Relaxed structures: TiMoCoAl

Biaxial strain was applied to TiMoCoAl in the (010) plane. Positive strain is tensile. Indices refer to the conventional cell of the ordered crystal (Pmmm). On the tetragonal axes of the simpler crystal in which Al and Ti aren't told apart, (010) is of the type {100}. The atoms and the rest of the lattice relaxed, so that the only stress is the imposed one.

TiMoCoAl (Pmmm), -3% biaxial strain in the (010) plane, relaxed in PBE (VASP):
{"group": "Pmmm", "cell": {"a": 3.109, "b": 4.155, "c": 4.212}, "sites": [["Al", "1g", 0, 0.5, 0.5], ["Co", "1f", 0.5, 0.5, 0], ["Mo", "1d", 0.5, 0, 0.5], ["Ti", "1a", 0, 0, 0]]}

TiMoCoAl (Pmmm), -1.5% biaxial strain in the (010) plane, relaxed in PBE (VASP):
{"group": "Pmmm", "cell": {"a": 3.157, "b": 4.151, "c": 4.219}, "sites": [["Al", "1g", 0, 0.5, 0.5], ["Co", "1d", 0.5, 0, 0.5], ["Mo", "1f", 0.5, 0.5, 0], ["Ti", "1a", 0, 0, 0]]}

TiMoCoAl (Pmmm), +1.5% biaxial strain in the (010) plane, relaxed in PBE (VASP):
{"group": "Pmmm", "cell": {"a": 3.253, "b": 4.038, "c": 4.348}, "sites": [["Al", "1g", 0, 0.5, 0.5], ["Co", "1d", 0.5, 0, 0.5], ["Mo", "1f", 0.5, 0.5, 0], ["Ti", "1a", 0, 0, 0]]}

TiMoCoAl (Pmmm), +3% biaxial strain in the (010) plane, relaxed in PBE (VASP):
{"group": "Pmmm", "cell": {"a": 3.301, "b": 3.982, "c": 4.412}, "sites": [["Al", "1g", 0, 0.5, 0.5], ["Co", "1d", 0.5, 0, 0.5], ["Mo", "1f", 0.5, 0.5, 0], ["Ti", "1a", 0, 0, 0]]}

TiMoCoAl (Pmmm), +3% biaxial strain in the (010) plane, other dimensions held, relaxed in PBE (VASP):
{"group": "Pmmm", "cell": {"a": 3.301, "b": 4.093, "c": 4.412}, "sites": [["Al", "1g", 0, 0.5, 0.5], ["Co", "1d", 0.5, 0, 0.5], ["Mo", "1f", 0.5, 0.5, 0], ["Ti", "1a", 0, 0, 0]]}
